Relaxed structures: AgInMo2O8

Hydrostatic pressure was applied to AgInMo2O8. The atoms and the lattice relaxed at each pressure.

AgInMo2O8 (I-4), at 5 GPa, relaxed in PBE (VASP):
{"group": "I-4", "cell": {"a": 5.107, "c": 11.148}, "sites": [["Ag", "2a", 0, 0, 0], ["In", "2c", 0, 0.5, 0.25], ["Mo", "2b", 0, 0, 0.5], ["Mo", "2d", 0, 0.5, 0.75], ["O", "8g", 0.154, 0.2445, 0.4084], ["O", "8g", 0.1742, 0.7483, 0.8314]]}

AgInMo2O8 (I-4), at 10 GPa, relaxed in PBE (VASP):
{"group": "I-4", "cell": {"a": 5.057, "c": 10.921}, "sites": [["Ag", "2a", 0, 0, 0], ["In", "2c", 0, 0.5, 0.25], ["Mo", "2b", 0, 0, 0.5], ["Mo", "2d", 0, 0.5, 0.75], ["O", "8g", 0.16, 0.2443, 0.407], ["O", "8g", 0.1781, 0.7473, 0.8338]]}

AgInMo2O8 (I-4), at 15 GPa, relaxed in PBE (VASP):
{"group": "I-4", "cell": {"a": 5.016, "c": 10.727}, "sites": [["Ag", "2a", 0, 0, 0], ["In", "2c", 0, 0.5, 0.25], ["Mo", "2b", 0, 0, 0.5], ["Mo", "2d", 0, 0.5, 0.75], ["O", "8g", 0.1655, 0.2439, 0.4057], ["O", "8g", 0.1821, 0.7459, 0.836]]}

AgInMo2O8 (I-4), at 20 GPa, relaxed in PBE (VASP):
{"group": "I-4", "cell": {"a": 4.98, "c": 10.56}, "sites": [["Ag", "2a", 0, 0, 0], ["In", "2c", 0, 0.5, 0.25], ["Mo", "2b", 0, 0, 0.5], ["Mo", "2d", 0, 0.5, 0.75], ["O", "8g", 0.1705, 0.2434, 0.4047], ["O", "8g", 0.186, 0.7443, 0.838]]}
